BaLaCoO4 (I4mm)

This crystal was derived from BaLaFeO4 (I4mm) by replacing Fe by Co.

Our DFT code relaxed the cell in r2SCAN, with our DFT code's soft PAW datasets, plane waves to 500 eV, Gaussian smearing of 0.1 eV. A copy was also relaxed with the hybrid HSE06 (our DFT code) and PBEsol (our DFT code).

Computing times, on virtual CPUs of a shared AMD EPYC server
Method | k-points | One run
r2SCAN (our DFT code) | 10×10×10 | 2.8 min on 1 CPU
PBEsol (our DFT code) | 10×10×10 | 91 s on 1 CPU
MGGAC (VASP) | 10×10×10 | not given
r2SCAN (our DFT code, second run) | 10×10×10 | 1.8 min on 1 CPU
HSE06 (our DFT code) | 8×8×8 | 71 s on 8 CPUs
One run is the wall time to compute the 7-atom cell from scratch, at fixed geometry with those k-points, plus any analysis of its bands, orbitals and charges, which differs between methods.

r2SCAN tends to overstate a metal's moments. HSE06 tends to make a metal's bands too wide and its moments too large, so a GGA is often nearer to measurement. Bulk BaLaCoO4 was computed with parallel spins. At its relaxed geometry under PBEsol, the lower of two antiparallel starts ends within 15 meV per magnetic atom, so the true order is left open. That test may not hold for r2SCAN, which finds much larger moments. A review of the runs doubts the band gap from HSE06 (our DFT code), as the run may have ended in a false, metastable or unconverged electronic or spin state.

data_BaLaCoO4
_symmetry_space_group_name_H-M 'I4mm'
_symmetry_Int_Tables_number 107
_cell_length_a 3.782
_cell_length_b 3.782
_cell_length_c 13.914
_cell_angle_alpha 90
_cell_angle_beta 90
_cell_angle_gamma 90
loop_
_atom_site_label
_atom_site_fract_x
_atom_site_fract_y
_atom_site_fract_z
O1 0 0 0.5482
O2 0 0 0.1933
O3 0 0.5 0.3444
Co1 0 0 0.3417
Ba1 0 0 0.9999
La1 0 0 0.7113

Method | Formation energy (eV/atom) | Spin moment per atom (μB) | Volume per atom (Å³) | Bulk modulus (GPa)
r2SCAN | −2.613 | 0.42 | 14.22 | n/a
HSE06 | n/a | 0.29 | n/a | n/a
PBEsol | −2.414 | 0.35 | 13.73 | 119

It has no band gap in r2SCAN, and the states at the Fermi level are mainly Co d and O p. It has none in HSE06 either. The machine-learned potential MACE-MPA-0 disagrees on the bulk modulus, giving 87 GPa. PBEsol+DMFT in the program w2dynamics has no result, as its Monte Carlo chains stayed in different states.

At 0 K, r2SCAN finds no imaginary vibration at the zone centre, though the machine-learned potential MACE-MPA-0 finds it unstable, with imaginary vibration in a supercell of 28 atoms (down to 206i cm⁻¹).